Relaxed structures: CaTiSeO6

In CaTiSeO6, a fraction x of the Ti atoms was replaced by Si. Every composition used one cell of 18 atoms with 2 of these sites, and the atoms and the lattice relaxed.

CaTiSeO6 (P312), relaxed in HSE06 (VASP):
{"group": "P312", "cell": {"a": 4.984, "c": 5.022}, "sites": [["Ca", "1c", "1/3", "2/3", 0], ["O", "6l", 0.3574, 0.0553, 0.2972], ["Se", "1f", "2/3", "1/3", 0.5], ["Ti", "1b", 0, 0, 0.5]]}

Ca2TiSiSe2O12 (C2), relaxed in PBEsol (GPAW):
{"group": "C2", "cell": {"a": 11.165, "b": 8.483, "c": 4.857, "beta": 115.59}, "sites": [["Ca", "4c", 0.2489, 0.2504, 0.2526], ["O", "4c", 0.0991, 0.4432, 0.2853], ["O", "4c", 0.0991, 0.7438, 0.2255], ["O", "4c", 0.1001, 0.5673, 0.7907], ["O", "4c", 0.1039, 0.9288, 0.8044], ["O", "4c", 0.1049, 0.0488, 0.277], ["O", "4c", 0.1058, 0.2668, 0.7213], ["Se", "2a", 0, 0.9064, 0], ["Se", "2b", 0, 0.4265, 0.5], ["Si", "2a", 0, 0.5833, 0], ["Ti", "2b", 0, 0.0857, 0.5]]}

Ca2TiSiSe2O12 (C2), relaxed in r2SCAN (VASP):
{"group": "C2", "cell": {"a": 11.198, "b": 8.472, "c": 4.849, "beta": 115.45}, "sites": [["Ca", "4c", 0.2488, 0.2505, 0.2541], ["O", "4c", 0.0976, 0.4439, 0.2839], ["O", "4c", 0.0977, 0.7434, 0.223], ["O", "4c", 0.0988, 0.5672, 0.7896], ["O", "4c", 0.1029, 0.9281, 0.8045], ["O", "4c", 0.104, 0.0479, 0.2752], ["O", "4c", 0.105, 0.2679, 0.7199], ["Se", "2a", 0, 0.9058, 0], ["Se", "2b", 0, 0.4271, 0.5], ["Si", "2a", 0, 0.5834, 0], ["Ti", "2b", 0, 0.0857, 0.5]]}

CaSiSeO6 (P312), relaxed in HSE06 (VASP):
{"group": "P312", "cell": {"a": 4.723, "c": 5.115}, "sites": [["Ca", "1a", 0, 0, 0], ["O", "6l", 0.0008, 0.3795, 0.695], ["Se", "1f", "2/3", "1/3", 0.5], ["Si", "1d", "1/3", "2/3", 0.5]]}
